NaLi3O2 (P-4m2)

NaLi3O2 was modelled from NaLi3Te2 (P-4m2) by replacing Te by O.

Structure relaxed by PBEsol in the program VASP. Also run on that structure: the hybrid HSE06 (VASP). Relaxed separately: the machine-learned potential PET-MAD-S 1.6+D3(BJ) and r2SCAN (VASP).

Computing times, on virtual CPUs of a shared Intel Xeon server
Method | k-points | One run
PBEsol (VASP) | 6×6×5 | 13 s on 1 CPU
r2SCAN (VASP) | 6×6×5 | 41 s on 1 CPU
rMGGAC (VASP) | 6×6×5 | 8.3 min on 1 CPU
HSEsol (VASP) | 4×4×3 | 81 s on 1 CPU
HSE06 (VASP) | 5×5×4 | 4.7 min on 1 CPU
RPA@r2SCAN (VASP) | n/a | 26 min on 8 CPUs
PET-MAD-S 1.6+D3(BJ) | n/a | under 1 s on 1 CPU
One run is the wall time to compute the 6-atom cell from scratch, at fixed geometry with those k-points, plus any analysis of its bands, orbitals and charges, which differs between methods. Semilocal runs correct the energies, forces and stresses of HSE06 (VASP) for a coarse k-mesh, and a single run's time leaves them out. The RPA's time for a cell covers about twenty starts of its program, on the primitive cell and several k-meshes, which count as one run.

A machine-learned potential finds that this structure, once disturbed, distorts and gains at least 38 meV per atom. The HSE06 k-mesh is coarse, which can put its gap about 0.05 eV off.

data_NaLi3O2
_symmetry_space_group_name_H-M 'P-4m2'
_symmetry_Int_Tables_number 115
_cell_length_a 3.451
_cell_length_b 3.451
_cell_length_c 4.884
_cell_angle_alpha 90
_cell_angle_beta 90
_cell_angle_gamma 90
loop_
_atom_site_label
_atom_site_fract_x
_atom_site_fract_y
_atom_site_fract_z
Li1 0.5 0.5 0
Li2 0.5 0.5 0.5
Li3 0 0 0.5
Na1 0 0 0
O1 0 0.5 0.2755

At 0 K, PBEsol finds it unstable against strain. The RPA's numerical error is about 5 meV per atom in a crystal with a clear gap and 15 in one without, or at times three times that, so it doesn't resolve smaller differences. In RPA@r2SCAN (VASP), at the PBEsol geometry and so with some strain energy, this crystal's formation energy from the elements is −1.790 eV/atom.

Property | Method and value
Band gap (eV) | PBEsol gives 3.88, HSE06 gives 5.54, r2SCAN gives 4.80
Formation energy (eV/atom) | PBEsol gives −1.627, r2SCAN gives −1.781
Volume per atom (Å³) | PBEsol gives 9.69, PET-MAD-S 1.6+D3(BJ) gives 9.28, r2SCAN gives 9.54
Mean static permittivity | PBEsol gives 13.8
Harmonic-mean electron mass (m_e) | PBEsol gives 0.550, HSE06 gives 0.559, r2SCAN gives 0.594
Long-wavelength refractive index | PBEsol gives 1.73
Highest TO phonon at Γ (cm⁻¹) | PBEsol gives 610, PET-MAD-S 1.6+D3(BJ) gives 645

In PBEsol the gap is direct; the valence edge is mainly O p; the conduction edge is mainly O s, Li s and Na s.